Relaxed structures: Co3Si

In Co3Si, one Co atom in 18 was replaced by As or Sn. All runs used one cell of 24 atoms, in which the atoms and the lattice relaxed.

As substituting for Co in Co3Si (P63/mmc), 1 in 18, relaxed in r2SCAN:
24
Lattice="4.9527 0 3.9443 -2.4814 4.2193 3.9507 -2.4814 -4.2193 3.9507" pbc="T T T"
Co 1.252 -0.734 2.949
Co -1.236 -0.772 2.971
Co 0.002 1.367 2.976
Co -1.22 -3.386 4.931
Si 2.637 -1.422 4.918
As -0.004 -1.24 4.936
Co -1.267 0.711 4.907
Si -0.004 2.826 4.936
Co -2.444 2.85 4.919
Si -2.645 -1.422 4.953
Co 1.259 0.711 4.964
Co 3.731 0.708 4.953
Si -2.476 1.326 6.785
Co 2.472 -2.862 6.908
Co 1.228 -0.772 6.901
Co -3.718 -0.704 6.929
Co -1.26 -0.734 6.922
Co -0.011 1.368 6.895
Si 2.472 1.391 6.908
Co 1.228 3.515 6.893
Si -0.014 -2.894 7.037
Co -0.046 -1.369 8.903
Co 1.213 0.708 8.862
Co -1.27 0.833 8.891

As substituting for Co in Co3Si (P63/mmc), 1 in 18, relaxed in PBEsol:
24
Lattice="4.9508 0 3.9372 -2.4796 4.2183 3.9424 -2.4796 -4.2183 3.9424" pbc="T T T"
Co 1.252 -0.734 2.948
Co -1.237 -0.77 2.967
Co 0.007 1.363 2.972
Co -1.216 -3.392 4.923
Si -2.643 -1.427 4.942
Si 2.636 -1.427 4.91
As -0.003 -1.234 4.926
Co -1.27 0.715 4.896
Co 3.728 0.705 4.949
Si -0.003 2.822 4.926
Co -2.443 2.855 4.913
Co 1.263 0.715 4.956
Si -2.478 1.328 6.774
Co 2.472 -2.862 6.895
Co 1.23 -0.77 6.884
Co -3.715 -0.705 6.913
Co -1.259 -0.734 6.904
Co -0.014 1.363 6.88
Si 2.472 1.398 6.895
Co 1.228 3.513 6.881
Si -0.009 -2.89 7.02
Co 1.216 0.705 8.84
Co -0.044 -1.363 8.881
Co -1.271 0.826 8.871

As substituting for Co in Co3Si (P63/mmc), 1 in 18, relaxed in HSE06:
24
Lattice="4.9261 0 3.9407 -2.467 4.1881 3.9456 -2.467 -4.1881 3.9456" pbc="T T T"
Co 1.239 -0.733 2.925
Co -1.218 -0.785 2.951
Co 0.006 1.355 2.962
Co -1.225 -3.326 4.9
Si -2.644 -1.395 4.947
Si 2.637 -1.395 4.913
As -0.003 -1.235 4.93
Co -1.242 0.687 4.905
Co 3.716 0.719 4.93
Co -2.42 2.829 4.888
Si -0.003 2.816 4.93
Co 1.235 0.687 4.955
Si -2.439 1.305 6.762
Co 2.46 -2.846 6.9
Co 1.211 -0.785 6.909
Co -3.693 -0.695 6.921
Co -1.246 -0.733 6.935
Si 2.46 1.346 6.9
Co -0.012 1.355 6.898
Co 1.219 3.493 6.884
Si -0.035 -2.883 7.043
Co -0.053 -1.359 8.918
Co 1.204 0.719 8.87
Co -1.248 0.862 8.905

Sn substituting for Co in Co3Si (P63/mmc), 1 in 18, relaxed in r2SCAN:
24
Lattice="5.0077 0 3.9726 -2.5046 4.2551 3.9735 -2.5046 -4.2551 3.9735" pbc="T T T"
Co -1.289 -0.728 2.922
Co 1.31 -0.721 2.91
Co 0.016 1.376 2.976
Co -1.256 -3.5 4.938
Si 2.685 -1.442 4.932
Co -1.297 0.796 4.934
Si -2.686 -1.442 5.001
Sn -0.001 -1.286 4.966
Co 3.778 0.724 4.965
Co 1.296 0.796 4.999
Si -0.001 2.837 4.966
Co -2.492 2.876 4.951
Si -2.515 1.309 6.83
Co 1.265 3.522 6.94
Co 2.503 -2.87 6.953
Co -3.771 -0.734 6.967
Co -1.311 -0.721 7.023
Co 1.288 -0.728 7.011
Co -0.017 1.376 6.956
Si 2.503 1.406 6.953
Si 0.009 -2.946 7.076
Co 1.229 0.724 8.94
Co -0.014 -1.379 8.955
Co -1.249 0.755 8.969

Sn substituting for Co in Co3Si (P63/mmc), 1 in 18, relaxed in PBEsol:
24
Lattice="5.0021 0 3.9658 -2.503 4.2537 3.9682 -2.503 -4.2537 3.9682" pbc="T T T"
Co -1.289 -0.726 2.917
Co 1.309 -0.72 2.906
Co 0.02 1.373 2.975
Co -1.251 -3.499 4.932
Si 2.682 -1.443 4.922
Co -1.302 0.792 4.923
Co -2.488 2.877 4.947
Si -2.685 -1.443 4.996
Sn -0.002 -1.282 4.959
Co 3.775 0.722 4.96
Co 1.298 0.792 4.995
Si -0.002 2.831 4.959
Si -2.515 1.311 6.82
Co 2.499 -2.869 6.942
Co -0.023 1.373 6.944
Si 2.499 1.41 6.942
Co 1.263 3.521 6.931
Co -3.77 -0.733 6.956
Co -1.312 -0.72 7.012
Co 1.286 -0.726 7.002
Si 0.009 -2.942 7.067
Co -0.018 -1.377 8.94
Co 1.224 0.722 8.924
Co -1.256 0.755 8.955

Sn substituting for Co in Co3Si (P63/mmc), 1 in 18, relaxed in HSE06:
24
Lattice="4.9949 0 3.9719 -2.4849 4.2345 3.9561 -2.4849 -4.2345 3.9561" pbc="T T T"
Co -1.271 -0.715 2.915
Co 1.306 -0.721 2.892
Co 0.016 1.372 2.943
Co -1.255 -3.48 4.895
Si 2.701 -1.436 4.939
Co 3.763 0.725 4.937
Co -1.264 0.806 4.929
Co -2.471 2.858 4.916
Si -2.68 -1.436 4.965
Sn 0.01 -1.276 4.952
Co 1.285 0.806 4.974
Si 0.01 2.84 4.952
Si -2.477 1.283 6.808
Co 2.508 -2.851 6.938
Co -3.738 -0.732 6.934
Si 2.508 1.369 6.938
Co 1.274 3.502 6.925
Co -1.285 -0.721 7.011
Co 1.292 -0.715 6.989
Co 0.005 1.372 6.96
Si 0.013 -2.952 7.052
Co 0.007 -1.377 8.943
Co 1.252 0.725 8.938
Co -1.209 0.755 8.965
